Monoclinic FeCoSi4 from first principles

The starting structure is that of CoSi2 (Fm-3m), with 1/2 of the Co replaced by Fe in one ordered arrangement.

PBEsol: plane-wave DFT (VASP), gave the structure

Computing times, on virtual CPUs of a shared server
Method | k-points | One run
PBEsol (VASP) | 9×9×5 | 5.7 min on 2 CPUs
One run is the wall time to compute the 12-atom cell from scratch, at fixed geometry with those k-points, plus any analysis of its bands, orbitals and charges, which differs between methods.

The density of states is a broadened average over interpolated bands, and can be 20% or more from the value at the Fermi level itself. The properties listed below are for a state with no moment on Co or Fe. A review of the runs doubts the formation energy, as the cell's symmetry or starting geometry may have kept it from a lower structure.

The crystal is monoclinic (C2/m). Its primitive cell in POSCAR format:
FeCoSi4
1.0
6.2468 -1.8796 -0.0031
6.2468 1.8796 -0.0031
-1.139 0 6.4409
Si Fe Co
8 2 2
Direct
0.5623 0.5623 0.1886
0.4377 0.4377 0.8114
0.0623 0.0623 0.6908
0.9377 0.9377 0.3092
0.8131 0.8131 0.9333
0.6876 0.6876 0.5647
0.3124 0.3124 0.4353
0.1869 0.1869 0.0667
0.374 0.374 0.1222
0.626 0.626 0.8778
0.8756 0.8756 0.6204
0.1244 0.1244 0.3796

Property | PBEsol
Formation energy (eV/atom) | −0.484
Volume per atom (Å³) | 12.60
Density of states within 0.4 eV of E_F (states/eV per atom) | 0.58

It has no band gap in PBEsol. The machine-learned potential SevenNet-0 has no result, as it relaxes the parent to another structure.